Relaxed structures: BiSe2

In BiSe2, every Se atom was replaced by S or Te. Each began in the structure of BiSe2, and the atoms and the lattice relaxed within its symmetry.

BiSe2 (P-1), relaxed in SCAN+rVV10 (VASP):
{"group": "P-1", "cell": {"a": 4.157, "b": 5.873, "c": 7.921, "alpha": 106.14, "beta": 101.92, "gamma": 97.48}, "sites": [["Bi", "2i", 0.1215, 0.2184, 0.3218], ["Se", "2i", 0.2733, 0.7075, 0.3947], ["Se", "2i", 0.4982, 0.7879, 0.9515]]}

BiS2 (P-1), relaxed in rVV10 (our DFT code):
{"group": "P-1", "cell": {"a": 4.125, "b": 5.647, "c": 7.863, "alpha": 69.59, "beta": 75.0, "gamma": 88.51}, "sites": [["Bi", "2i", 0.1656, 0.2107, 0.6897], ["S", "2i", 0.1927, 0.7137, 0.5807], ["S", "2i", 0.4603, 0.7984, 0.0386]]}

BiS2 (P-1), relaxed in SCAN+rVV10 (VASP):
{"group": "P-1", "cell": {"a": 4.053, "b": 5.616, "c": 7.797, "alpha": 110.43, "beta": 104.44, "gamma": 90.65}, "sites": [["Bi", "2i", 0.1579, 0.0957, 0.3085], ["S", "2i", 0.2028, 0.7106, 0.423], ["S", "2i", 0.4692, 0.1606, 0.9596]]}

BiTe2 (P-1), relaxed in rVV10 (our DFT code):
{"group": "P-1", "cell": {"a": 4.472, "b": 6.241, "c": 8.006, "alpha": 89.73, "beta": 74.56, "gamma": 89.75}, "sites": [["Bi", "2i", 0.1958, 0.2508, 0.6795], ["Te", "2i", 0.1575, 0.75, 0.6228], ["Te", "2i", 0.4532, 0.7496, 0.0245]]}

BiTe2 (P-1), relaxed in SCAN+rVV10 (VASP):
{"group": "P-1", "cell": {"a": 4.359, "b": 6.096, "c": 7.921, "alpha": 89.92, "beta": 74.69, "gamma": 89.88}, "sites": [["Bi", "2i", 0.1968, 0.2497, 0.6789], ["Te", "2i", 0.1566, 0.7499, 0.6237], ["Te", "2i", 0.4552, 0.7501, 0.0251]]}

BiS2 (P-1), held on the lattice of BiSe2, relaxed in rVV10 (our DFT code):
{"group": "P-1", "cell": {"a": 4.25, "b": 5.927, "c": 7.909, "alpha": 104.8, "beta": 103.02, "gamma": 96.69}, "sites": [["Bi", "2i", 0.1409, 0.2311, 0.3255], ["S", "2i", 0.2473, 0.6993, 0.4045], ["S", "2i", 0.4771, 0.8127, 0.9484]]}

BiS2 (P-1), held on the lattice of BiSe2, relaxed in SCAN+rVV10 (VASP):
{"group": "P-1", "cell": {"a": 4.167, "b": 5.891, "c": 7.946, "alpha": 106.82, "beta": 102.68, "gamma": 96.32}, "sites": [["Bi", "2i", 0.1437, 0.2295, 0.3251], ["S", "2i", 0.2498, 0.6951, 0.4075], ["S", "2i", 0.4771, 0.8135, 0.9448]]}
